Relaxed structures: Pd3Tl

One point defect at a time was put into Pd3Tl: Pd vacancy (site 1 of 3); Tl-on-Pd antisite (site 3 of 3); H interstitial. The perfect cell has 32 atoms. Its lattice was held, and the atoms relaxed.

Pd3Tl (I4/mmm), relaxed in r2SCAN:
{"group": "I4/mmm", "cell": {"a": 4.14, "c": 15.428}, "sites": [["Pd", "4c", 0, 0.5, 0], ["Pd", "4d", 0, 0.5, 0.25], ["Pd", "4e", 0, 0, 0.1257], ["Tl", "4e", 0, 0, 0.3746]]}

A neutral Pd vacancy (site 1 of 3) in Pd3Tl (I4/mmm), 32-atom cell, relaxed in r2SCAN:
{"group": "P-1", "cell": {"a": 8.251, "b": 8.281, "c": 8.281, "alpha": 90.0, "beta": 104.53, "gamma": 104.53}, "sites": [["Pd", "1a", 0, 0, 0], ["Pd", "1c", 0, 0.5, 0], ["Pd", "1g", 0, 0.5, 0.5], ["Pd", "2i", 0.0002, 0.7492, 0.2482], ["Pd", "2i", 0.0002, 0.2509, 0.2484], ["Pd", "2i", 0.2487, 0.8148, 0.5622], ["Pd", "2i", 0.2487, 0.3093, 0.5627], ["Pd", "2i", 0.2521, 0.8138, 0.0628], ["Pd", "2i", 0.2521, 0.3122, 0.0625], ["Pd", "2i", 0.4979, 0.1229, 0.1247], ["Pd", "2i", 0.4983, 0.3729, 0.3748], ["Pd", "2i", 0.4984, 0.373, 0.8745], ["Pd", "2i", 0.4999, 0.8767, 0.375], ["Tl", "2i", 0.243, 0.061, 0.3183], ["Tl", "2i", 0.2434, 0.0602, 0.8035], ["Tl", "2i", 0.2526, 0.5628, 0.3135], ["Tl", "2i", 0.253, 0.5639, 0.8128]]}

A neutral Pd vacancy (site 1 of 3) in Pd3Tl (I4/mmm), 32-atom cell, relaxed in PBEsol:
{"group": "P-1", "cell": {"a": 8.194, "b": 8.2, "c": 8.2, "alpha": 90.0, "beta": 104.49, "gamma": 104.49}, "sites": [["Pd", "1a", 0, 0, 0], ["Pd", "1c", 0, 0.5, 0], ["Pd", "1g", 0, 0.5, 0.5], ["Pd", "2i", 0.0002, 0.7487, 0.2482], ["Pd", "2i", 0.0003, 0.2515, 0.2484], ["Pd", "2i", 0.2493, 0.8142, 0.5625], ["Pd", "2i", 0.2494, 0.3103, 0.563], ["Pd", "2i", 0.2521, 0.8139, 0.0627], ["Pd", "2i", 0.2521, 0.3121, 0.0625], ["Pd", "2i", 0.4975, 0.1227, 0.1244], ["Pd", "2i", 0.4978, 0.3726, 0.3745], ["Pd", "2i", 0.4984, 0.3728, 0.8746], ["Pd", "2i", 0.4997, 0.8768, 0.3748], ["Tl", "2i", 0.2422, 0.0608, 0.3187], ["Tl", "2i", 0.2426, 0.06, 0.8027], ["Tl", "2i", 0.2525, 0.5628, 0.3135], ["Tl", "2i", 0.2529, 0.5639, 0.8128]]}

A neutral Tl-on-Pd antisite (site 3 of 3) in Pd3Tl (I4/mmm), 32-atom cell, relaxed in r2SCAN:
32
Lattice="-2.0702 -2.0702 -7.7139 0 8.2807 0 8.2807 0 0" pbc="T T T"
Pd 2.102 -0.002 -7.7
Pd 6.179 0.003 -7.688
Pd -0.002 2.102 -7.7
Pd 0.003 6.179 -7.688
Tl 0.002 0.002 -5.865
Pd 4.137 0.002 -5.766
Tl 2.176 2.176 -5.776
Tl 6.104 2.176 -5.765
Pd 0.002 4.137 -5.766
Pd 4.139 4.139 -5.752
Tl 2.176 6.104 -5.765
Tl 6.106 6.106 -5.768
Pd 2.051 0.004 -3.902
Pd 6.226 0 -3.902
Pd 0.004 2.051 -3.902
Pd 0 6.226 -3.902
Pd 4.134 2.058 -3.802
Pd 2.058 4.134 -3.802
Pd 6.223 4.142 -3.801
Pd 4.142 6.223 -3.801
Tl 0.007 0.007 -1.932
Tl 4.132 0.006 -1.939
Pd 2.053 2.053 -1.906
Pd 6.228 2.051 -1.946
Tl 0.006 4.132 -1.939
Tl 4.134 4.134 -1.922
Pd 2.051 6.228 -1.946
Pd 6.23 6.23 -1.947
Pd 6.21 0.002 -0.027
Pd 6.215 4.141 -0.038
Pd 0.002 6.21 -0.027
Pd 4.141 6.215 -0.038

A neutral Tl-on-Pd antisite (site 3 of 3) in Pd3Tl (I4/mmm), 32-atom cell, relaxed in PBEsol:
32
Lattice="-2.0501 -2.0501 -7.6645 0 8.2004 0 8.2004 0 0" pbc="T T T"
Pd 2.082 -0.003 -7.65
Pd -0.003 2.082 -7.65
Pd 6.119 0.002 -7.641
Pd 0.002 6.119 -7.641
Tl 0.001 0.001 -5.82
Pd 4.098 0.002 -5.727
Tl 2.148 2.148 -5.741
Tl 6.052 2.148 -5.733
Pd 0.002 4.098 -5.727
Pd 4.1 4.1 -5.714
Tl 2.148 6.052 -5.733
Tl 6.053 6.053 -5.735
Pd 2.037 0.003 -3.874
Pd 6.16 0 -3.872
Pd 0.003 2.037 -3.874
Pd 0 6.16 -3.872
Pd 4.095 2.039 -3.781
Pd 2.039 4.095 -3.781
Pd 6.161 4.102 -3.782
Pd 4.102 6.161 -3.782
Tl 0.008 0.008 -1.922
Tl 4.091 0.006 -1.923
Pd 2.035 2.035 -1.896
Pd 6.166 2.034 -1.935
Tl 0.006 4.091 -1.923
Tl 4.094 4.094 -1.907
Pd 2.034 6.166 -1.935
Pd 6.167 6.167 -1.935
Pd 6.15 0.001 -0.027
Pd 6.154 4.1 -0.034
Pd 0.001 6.15 -0.027
Pd 4.1 6.154 -0.034

A neutral H interstitial in Pd3Tl (I4/mmm), 32-atom cell, relaxed in r2SCAN:
{"group": "C2/m", "cell": {"a": 11.711, "b": 11.711, "c": 8.251, "beta": 110.78}, "sites": [["H", "2a", 0, 0, 0], ["Pd", "4h", 0, 0.1252, 0.5], ["Pd", "4h", 0, 0.3749, 0.5], ["Pd", "4i", 0.0628, 0, 0.2519], ["Pd", "4i", 0.0631, 0.5, 0.2518], ["Pd", "8j", 0.125, 0.3751, 0.0001], ["Pd", "8j", 0.126, 0.126, 0.9999], ["Pd", "8j", 0.1871, 0.2498, 0.7483], ["Pd", "8j", 0.2498, 0.1251, 0.4987], ["Tl", "4i", 0.1858, 0.5, 0.7487], ["Tl", "4i", 0.1884, 0, 0.7479], ["Tl", "8j", 0.0628, 0.2514, 0.2513]]}

A neutral H interstitial in Pd3Tl (I4/mmm), 32-atom cell, relaxed in PBEsol:
{"group": "C2/m", "cell": {"a": 11.597, "b": 11.597, "c": 8.194, "beta": 110.72}, "sites": [["H", "2a", 0, 0, 0], ["Pd", "4h", 0, 0.1253, 0.5], ["Pd", "4h", 0, 0.375, 0.5], ["Pd", "4i", 0.0631, 0.5, 0.2521], ["Pd", "4i", 0.0631, 0, 0.2531], ["Pd", "8j", 0.125, 0.3751, 0.0001], ["Pd", "8j", 0.126, 0.126, 0.9999], ["Pd", "8j", 0.187, 0.2499, 0.748], ["Pd", "8j", 0.2499, 0.1251, 0.499], ["Tl", "4i", 0.1861, 0.5, 0.749], ["Tl", "4i", 0.1883, 0, 0.7482], ["Tl", "8j", 0.0627, 0.2512, 0.251]]}
